Relaxed structures: TmIn3

In TmIn3, every In atom was replaced by Mg or Cd. Each began in the structure of TmIn3, and the atoms and the lattice relaxed within its symmetry.

TmIn3 (Pm-3m), spin-polarized, relaxed in PBEsol (VASP):
{"group": "Pm-3m", "cell": {"a": 4.554}, "sites": [["In", "3c", 0, 0.5, 0.5], ["Tm", "1a", 0, 0, 0]]}

TmIn3 (Pm-3m), spin-polarized, relaxed in PBEsol+U (our DFT code):
{"group": "Pm-3m", "cell": {"a": 4.585}, "sites": [["In", "3c", 0, 0.5, 0.5], ["Tm", "1a", 0, 0, 0]]}

TmIn3 (Pm-3m), spin-polarized, relaxed in r2SCAN (our DFT code):
{"group": "Pm-3m", "cell": {"a": 4.612}, "sites": [["In", "3c", 0, 0.5, 0.5], ["Tm", "1a", 0, 0, 0]]}

TmIn3 (Pm-3m), spin-polarized, relaxed in rMS-RPBEl (VASP):
{"group": "Pm-3m", "cell": {"a": 4.619}, "sites": [["In", "3c", 0, 0.5, 0.5], ["Tm", "1a", 0, 0, 0]]}

TmMg3 (Pm-3m), spin-polarized, relaxed in PBEsol (VASP):
{"group": "Pm-3m", "cell": {"a": 4.668}, "sites": [["Mg", "3c", 0, 0.5, 0.5], ["Tm", "1a", 0, 0, 0]]}

TmMg3 (Pm-3m), spin-polarized, relaxed in r2SCAN (our DFT code):
{"group": "Pm-3m", "cell": {"a": 4.691}, "sites": [["Mg", "3c", 0, 0.5, 0.5], ["Tm", "1a", 0, 0, 0]]}

TmMg3 (Pm-3m), spin-polarized, relaxed in rMS-RPBEl (VASP) (doubtful: the run may have ended in a false, metastable or unconverged electronic or spin state):
{"group": "Pm-3m", "cell": {"a": 4.749}, "sites": [["Mg", "3c", 0, 0.5, 0.5], ["Tm", "1a", 0, 0, 0]]}

TmCd3 (Pm-3m), spin-polarized, relaxed in PBEsol+U (our DFT code):
{"group": "Pm-3m", "cell": {"a": 4.547}, "sites": [["Cd", "3c", 0, 0.5, 0.5], ["Tm", "1a", 0, 0, 0]]}

TmCd3 (Pm-3m), spin-polarized, relaxed in r2SCAN (our DFT code):
{"group": "Pm-3m", "cell": {"a": 4.58}, "sites": [["Cd", "3c", 0, 0.5, 0.5], ["Tm", "1a", 0, 0, 0]]}

TmCd3 (Pm-3m), spin-polarized, relaxed in rMS-RPBEl (VASP):
{"group": "Pm-3m", "cell": {"a": 4.6}, "sites": [["Cd", "3c", 0, 0.5, 0.5], ["Tm", "1a", 0, 0, 0]]}

TmMg3 (Pm-3m), held on the lattice of TmIn3, spin-polarized, relaxed in PBEsol (VASP):
{"group": "Pm-3m", "cell": {"a": 4.555}, "sites": [["Mg", "3c", 0, 0.5, 0.5], ["Tm", "1a", 0, 0, 0]]}

TmMg3 (Pm-3m), held on the lattice of TmIn3, spin-polarized, relaxed in PBEsol+U (our DFT code):
{"group": "Pm-3m", "cell": {"a": 4.585}, "sites": [["Mg", "3c", 0, 0.5, 0.5], ["Tm", "1a", 0, 0, 0]]}

TmMg3 (Pm-3m), held on the lattice of TmIn3, spin-polarized, relaxed in r2SCAN (our DFT code):
{"group": "Pm-3m", "cell": {"a": 4.612}, "sites": [["Mg", "3c", 0, 0.5, 0.5], ["Tm", "1a", 0, 0, 0]]}

TmMg3 (Pm-3m), held on the lattice of TmIn3, spin-polarized, relaxed in rMS-RPBEl (VASP):
{"group": "Pm-3m", "cell": {"a": 4.622}, "sites": [["Mg", "3c", 0, 0.5, 0.5], ["Tm", "1a", 0, 0, 0]]}
